Relaxed structures: AgZn4

Films of AgZn4 were cut with (001) or (110) faces. Each has the bulk's composition, and bare surfaces. Indices refer to the conventional cell of the ordered crystal (Immm). On the tetragonal axes of the simpler crystal in which Zn and Ag aren't told apart, (001) is of the type {100} and (110) is of the type {101}. The in-plane lattice was held at the bulk's, and all atoms relaxed.

The (110) surface of AgZn4 (Immm), 9.2 Å film, relaxed in r2SCAN (VASP):
20
Lattice="7.2439 0.011 0 -1.5256 4.436 0 0 0 19.8972" pbc="T T F"
Zn 4.074 0.732 6.388
Ag -0.535 1.557 6.415
Zn 2.056 2.519 6.388
Zn 4.576 3.347 6.441
Zn 0.052 4.271 6.441
Zn 5.558 0.469 8.741
Zn 1.048 1.398 8.741
Zn 3.571 2.207 8.794
Ag -1.105 3.214 8.821
Zn 1.545 3.991 8.794
Zn 4.09 0.698 11.103
Ag -0.504 1.464 11.076
Zn 2.064 2.482 11.103
Zn 4.587 3.292 11.156
Zn 0.077 4.221 11.156
Zn 5.583 0.418 13.456
Zn 1.059 1.343 13.456
Zn 3.579 2.171 13.51
Ag -1.074 3.122 13.482
Zn 1.561 3.957 13.51

The (110) surface of AgZn4 (Immm), 9.2 Å film, relaxed in PBEsol (VASP):
20
Lattice="7.1841 0 0 -1.5197 4.4188 0 0 0 19.8972" pbc="T T F"
Zn 4.056 0.702 6.423
Zn 2.034 2.478 6.423
Ag -0.527 1.533 6.457
Zn 4.55 3.312 6.45
Zn 0.04 4.232 6.45
Zn 5.524 0.456 8.77
Zn 1.028 1.38 8.77
Zn 3.541 2.192 8.792
Ag -1.096 3.186 8.813
Zn 1.524 3.969 8.792
Zn 4.057 0.691 11.106
Ag -0.507 1.474 11.084
Zn 2.041 2.468 11.106
Zn 4.553 3.28 11.128
Zn 0.057 4.204 11.128
Zn 5.541 0.429 13.447
Zn 1.031 1.349 13.447
Ag -1.076 3.127 13.441
Zn 3.547 2.183 13.474
Zn 1.525 3.958 13.474
